Relaxed structures: AgCoO2

Biaxial strain was applied to AgCoO2 in the (0001) plane. Positive strain is tensile. Indices refer to the conventional cell of the ordered crystal (P63/mmc). The atoms and the rest of the lattice relaxed, so that the only stress is the imposed one.

AgCoO2 (P63/mmc), +0.75% biaxial strain in the (0001) plane, relaxed in PBEsol:
{"group": "P6_3/mmc", "cell": {"a": 2.864, "c": 12.185}, "sites": [["Ag", "2c", "1/3", "2/3", 0.25], ["Co", "2a", 0, 0, 0], ["O", "4f", "1/3", "2/3", 0.0769]]}

AgCoO2 (P63/mmc), +1.5% biaxial strain in the (0001) plane, relaxed in PBEsol:
{"group": "P6_3/mmc", "cell": {"a": 2.885, "c": 12.129}, "sites": [["Ag", "2c", "1/3", "2/3", 0.25], ["Co", "2a", 0, 0, 0], ["O", "4f", "1/3", "2/3", 0.0765]]}

AgCoO2 (P63/mmc), +2.25% biaxial strain in the (0001) plane, relaxed in PBEsol:
{"group": "P6_3/mmc", "cell": {"a": 2.907, "c": 12.073}, "sites": [["Ag", "2c", "1/3", "2/3", 0.25], ["Co", "2a", 0, 0, 0], ["O", "4f", "1/3", "2/3", 0.0761]]}

AgCoO2 (P63/mmc), +2.25% biaxial strain in the (0001) plane, other dimensions held, relaxed in PBEsol:
{"group": "P6_3/mmc", "cell": {"a": 2.907, "c": 12.243}, "sites": [["Ag", "2c", "1/3", "2/3", 0.25], ["Co", "2a", 0, 0, 0], ["O", "4f", "1/3", "2/3", 0.0759]]}
